Relaxed structures: Fe4C

A uniaxial stress strained Fe4C along [111]. Positive strain is tensile. The atoms and the rest of the lattice relaxed, so that the only stress is the imposed one.

Fe4C (Pm-3m), spin-polarized, relaxed in PBE (GPAW):
{"group": "Pm-3m", "cell": {"a": 3.781}, "sites": [["C", "1b", 0.5, 0.5, 0.5], ["Fe", "1a", 0, 0, 0], ["Fe", "3c", 0, 0.5, 0.5]]}

Fe4C (Pm-3m), -1.5% uniaxial strain along [111], spin-polarized, relaxed in PBE (GPAW):
{"group": "R-3m", "cell": {"a": 5.384, "c": 6.45}, "sites": [["C", "3b", 0, 0, 0.5], ["Fe", "3a", 0, 0, 0], ["Fe", "9e", 0, 0.5, 0]]}

Fe4C (Pm-3m), +1.5% uniaxial strain along [111], spin-polarized, relaxed in PBE (GPAW):
{"group": "R-3m", "cell": {"a": 5.313, "c": 6.647}, "sites": [["C", "3b", 0, 0, 0.5], ["Fe", "3a", 0, 0, 0], ["Fe", "9e", 0, 0.5, 0]]}

Fe4C (Pm-3m), +3% uniaxial strain along [111], spin-polarized, relaxed in PBE (GPAW):
{"group": "R-3m", "cell": {"a": 5.283, "c": 6.745}, "sites": [["C", "3b", 0, 0, 0.5], ["Fe", "3a", 0, 0, 0], ["Fe", "9e", 0, 0.5, 0]]}

Fe4C (Pm-3m), +3% uniaxial strain along [111], other dimensions held, spin-polarized, relaxed in PBE (GPAW):
{"group": "R-3m", "cell": {"a": 5.347, "c": 6.745}, "sites": [["C", "3b", 0, 0, 0.5], ["Fe", "3a", 0, 0, 0], ["Fe", "9e", 0, 0.5, 0]]}
